Relaxed structures: LiBa2ReO6

Films of LiBa2ReO6 with (110) faces were cut to different thicknesses. Each has the bulk's composition, and bare surfaces. The in-plane lattice was held at the bulk's, and all atoms relaxed.

LiBa2ReO6 (Fm-3m), relaxed in PBEsol (Quantum ESPRESSO):
{"group": "Fm-3m", "cell": {"a": 8.079}, "sites": [["Ba", "8c", 0.25, 0.25, 0.25], ["Li", "4a", 0, 0, 0], ["O", "24e", 0, 0, 0.2667], ["Re", "4b", 0, 0, 0.5]]}

The (110) surface of LiBa2ReO6 (Fm-3m), 5.7 Å film, relaxed in PBEsol (Quantum ESPRESSO):
20
Lattice="5.7127 0 0 0 8.079 0 0 0 18.522" pbc="T T F"
O 1.457 0 6.652
O 4.255 0 6.652
Re 2.856 0 7.757
O 2.856 1.895 7.9
O 2.856 6.184 7.9
Ba 0 1.932 7.959
Ba 0 6.147 7.959
Li 2.856 4.04 8.179
O 1.306 4.04 9.231
O 4.407 4.04 9.231
O 1.55 0 9.291
O 4.162 0 9.291
Li 0 0 10.343
O 0 2.145 10.622
Ba 2.856 2.107 10.562
O 0 5.934 10.622
Ba 2.856 5.972 10.562
Re 0 4.04 10.765
O 1.399 4.04 11.87
O 4.314 4.04 11.87

The (110) surface of LiBa2ReO6 (Fm-3m), 8.6 Å film, relaxed in PBEsol (Quantum ESPRESSO):
30
Lattice="5.7127 0 0 0 8.079 0 0 0 21.3784" pbc="T T F"
O 1.463 0 6.544
O 4.249 0 6.544
Re 2.856 0 7.664
Ba 0 1.839 7.947
O 2.856 1.889 7.859
Ba 0 6.24 7.947
O 2.856 6.19 7.859
Li 2.856 4.04 8.271
O 1.508 0 9.164
O 4.205 0 9.164
O 1.311 4.04 9.337
O 4.402 4.04 9.337
Li 0 0 10.689
Ba 2.856 1.837 10.689
O 0 2.159 10.689
Re 0 4.04 10.689
O 0 5.92 10.689
Ba 2.856 6.242 10.689
O 1.311 4.04 12.041
O 4.402 4.04 12.041
O 1.508 0 12.215
O 4.205 0 12.215
Li 2.856 4.04 13.107
Ba 0 1.839 13.431
Ba 0 6.24 13.431
O 2.856 1.889 13.519
O 2.856 6.19 13.519
Re 2.856 0 13.715
O 1.463 0 14.835
O 4.249 0 14.835

The (110) surface of LiBa2ReO6 (Fm-3m), 11.4 Å film, relaxed in PBEsol (Quantum ESPRESSO):
40
Lattice="5.7127 0 0 0 8.079 0 0 0 24.2347" pbc="T T F"
O 1.465 0 6.588
O 4.248 0 6.588
Re 2.856 0 7.711
O 2.856 1.891 7.885
O 2.856 6.188 7.885
Ba 0 1.848 7.952
Ba 0 6.231 7.952
Li 2.856 4.04 8.216
O 1.52 0 9.216
O 4.193 0 9.216
O 1.296 4.04 9.261
O 4.416 4.04 9.261
Li 0 0 10.688
Ba 2.856 1.935 10.655
O 0 2.157 10.673
Re 0 4.04 10.661
O 0 5.922 10.673
Ba 2.856 6.144 10.655
O 1.351 4.04 11.942
O 4.362 4.04 11.942
O 1.505 0 12.293
O 4.207 0 12.293
Li 2.856 4.04 13.547
Re 2.856 0 13.574
O 2.856 1.883 13.562
Ba 0 2.105 13.58
Ba 0 5.974 13.58
O 2.856 6.196 13.562
O 1.56 0 14.973
O 4.153 0 14.973
O 1.337 4.04 15.019
O 4.376 4.04 15.019
Li 0 0 16.018
O 0 2.148 16.35
Ba 2.856 2.191 16.283
O 0 5.931 16.35
Ba 2.856 5.888 16.283
Re 0 4.04 16.524
O 1.391 4.04 17.647
O 4.321 4.04 17.647
